Relaxed structures: BaSc2FeO6

Shear strain was applied to BaSc2FeO6 between [0001] and [1-100]. The strain is the decrease of the right angle between them, in hundredths of a radian. Indices refer to the conventional cell of the ordered crystal (R-3). Only the atoms relaxed in the strained cells.

BaSc2FeO6 (R-3), spin-polarized, relaxed in PBEsol (Quantum ESPRESSO):
{"group": "R-3", "cell": {"a": 5.695, "c": 13.896}, "sites": [["Ba", "3b", 0, 0, 0.5], ["Fe", "3a", 0, 0, 0], ["O", "18f", 0.0411, 0.4447, 0.585], ["Sc", "6c", 0, 0, 0.1963]]}

BaSc2FeO6 (R-3), +0.75% shear strain between [0001] and [1-100], spin-polarized, relaxed in PBEsol (Quantum ESPRESSO):
{"group": "P-1", "cell": {"a": 5.659, "b": 5.689, "c": 5.689, "alpha": 60.07, "beta": 60.25, "gamma": 60.25}, "sites": [["Ba", "1h", 0.5, 0.5, 0.5], ["Fe", "1a", 0, 0, 0], ["O", "2i", 0.0111, 0.374, 0.8602], ["O", "2i", 0.1405, 0.9894, 0.6261], ["O", "2i", 0.3737, 0.8596, 0.0123], ["Sc", "2i", 0.196, 0.1965, 0.1966]]}

BaSc2FeO6 (R-3), +1.5% shear strain between [0001] and [1-100], spin-polarized, relaxed in PBEsol (Quantum ESPRESSO):
{"group": "P-1", "cell": {"a": 5.639, "b": 5.696, "c": 5.696, "alpha": 120.0, "beta": 119.63, "gamma": 90.0}, "sites": [["Ba", "1e", 0.5, 0.5, 0], ["Fe", "1a", 0, 0, 0], ["O", "2i", 0.2431, 0.374, 0.3838], ["O", "2i", 0.2456, 0.8606, 0.2347], ["O", "2i", 0.2462, 0.0132, 0.8726], ["Sc", "2i", 0.4109, 0.8032, 0.6065]]}

BaSc2FeO6 (R-3), +2.25% shear strain between [0001] and [1-100], spin-polarized, relaxed in PBEsol (Quantum ESPRESSO):
{"group": "P-1", "cell": {"a": 5.619, "b": 5.696, "c": 5.696, "alpha": 120.0, "beta": 119.39, "gamma": 90.0}, "sites": [["Ba", "1e", 0.5, 0.5, 0], ["Fe", "1a", 0, 0, 0], ["O", "2i", 0.2422, 0.3739, 0.3831], ["O", "2i", 0.246, 0.8608, 0.2353], ["O", "2i", 0.2467, 0.014, 0.8733], ["Sc", "2i", 0.4109, 0.8029, 0.606]]}
